Relaxed structures: VO2

In VO2, one V atom in 8 was replaced by Sb or Bi. All runs used one cell of 24 atoms, in which the atoms and the lattice relaxed.

Sb substituting for V in VO2 (P42/mnm), 1 in 8, spin-polarized, relaxed in PBEsol:
{"group": "Immm", "cell": {"a": 6.424, "b": 6.453, "c": 11.511}, "sites": [["O", "4e", 0.1887, 0.5, 0.5], ["O", "4f", 0.1985, 0.5, 0], ["O", "8l", 0, 0.2, 0.1309], ["O", "8l", 0, 0.202, 0.375], ["O", "8m", 0.2024, 0.5, 0.2498], ["Sb", "2a", 0, 0, 0], ["V", "2c", 0, 0, 0.5], ["V", "4i", 0, 0, 0.2628], ["V", "4j", 0, 0.5, 0.1258], ["V", "4j", 0, 0.5, 0.3672]]}

Bi substituting for V in VO2 (P42/mnm), 1 in 8, spin-polarized, relaxed in PBEsol:
{"group": "Immm", "cell": {"a": 6.444, "b": 6.559, "c": 11.684}, "sites": [["Bi", "2a", 0, 0, 0], ["O", "4g", 0, 0.3302, 0], ["O", "4h", 0, 0.3082, 0.5], ["O", "8l", 0, 0.2958, 0.2423], ["O", "8m", 0.1973, 0, 0.3798], ["O", "8m", 0.2171, 0, 0.1517], ["V", "2c", 0, 0, 0.5], ["V", "4i", 0, 0, 0.2602], ["V", "4j", 0, 0.5, 0.131], ["V", "4j", 0, 0.5, 0.3722]]}
